Relaxed structures: TaC

Superlattices of TaC and HfC were built with (001) interfaces. Each has n planes of Ta and then n of Hf, and n was varied. Each stands free: its atoms and lattice relaxed, so the two kinds of layer share one in-plane lattice. The two pure crystals are given unstrained, in the same structure.

HfTaC2 (P4/mmm), 1 + 1 superlattice, relaxed in PW91 (VASP):
{"group": "P4/mmm", "cell": {"a": 3.226, "c": 4.553}, "sites": [["C", "1b", 0, 0, 0.5], ["C", "1c", 0.5, 0.5, 0], ["Hf", "1a", 0, 0, 0], ["Ta", "1d", 0.5, 0.5, 0.5]]}

HfTaC2 (P4/mmm), 1 + 1 superlattice, relaxed in PBE (CP2K):
{"group": "P4/mmm", "cell": {"a": 3.206, "c": 4.525}, "sites": [["C", "1b", 0, 0, 0.5], ["C", "1c", 0.5, 0.5, 0], ["Hf", "1a", 0, 0, 0], ["Ta", "1d", 0.5, 0.5, 0.5]]}

HfC (Fm-3m), relaxed in PW91 (VASP):
{"group": "Fm-3m", "cell": {"a": 4.651}, "sites": [["C", "4b", 0, 0, 0.5], ["Hf", "4a", 0, 0, 0]]}

HfC (Fm-3m), relaxed in PBE (CP2K):
{"group": "Fm-3m", "cell": {"a": 4.62}, "sites": [["C", "4b", 0, 0, 0.5], ["Hf", "4a", 0, 0, 0]]}
